Relaxed structures: AgS2

In AgS2, a fraction x of the S atoms was replaced by Te. Every composition used one cell of 12 atoms with 8 of these sites, and the atoms and the lattice relaxed.

AgS2 (Cc), relaxed in PBEsol:
{"group": "Cc", "cell": {"a": 6.331, "b": 11.003, "c": 7.65, "beta": 111.97}, "sites": [["Ag", "4a", 0.4708, 0.2016, 0.9542], ["Ag", "4a", 0.4995, 0.4553, 0.5011], ["S", "4a", 0.0398, 0.2247, 0.7833], ["S", "4a", 0.0773, 0.482, 0.3234], ["S", "4a", 0.1212, 0.1167, 0.3276], ["S", "4a", 0.4792, 0.1315, 0.4335]]}

AgTe2 (C2/c), relaxed in PBEsol:
{"group": "C2/c", "cell": {"a": 7.204, "b": 12.537, "c": 7.275, "beta": 109.4}, "sites": [["Ag", "4e", 0, 0.2395, 0.75], ["Ag", "4e", 0, 0.414, 0.25], ["Te", "4d", 0.25, 0.25, 0.5], ["Te", "4e", 0, 0.0775, 0.25], ["Te", "8f", 0.2248, 0.4075, 0.9879]]}

AgTe2 (C2/c), relaxed in r2SCAN:
{"group": "C2/c", "cell": {"a": 7.345, "b": 12.724, "c": 7.42, "beta": 109.82}, "sites": [["Ag", "4e", 0, 0.2419, 0.75], ["Ag", "4e", 0, 0.4134, 0.25], ["Te", "4d", 0.25, 0.25, 0.5], ["Te", "4e", 0, 0.0787, 0.25], ["Te", "8f", 0.2328, 0.4104, 0.9857]]}
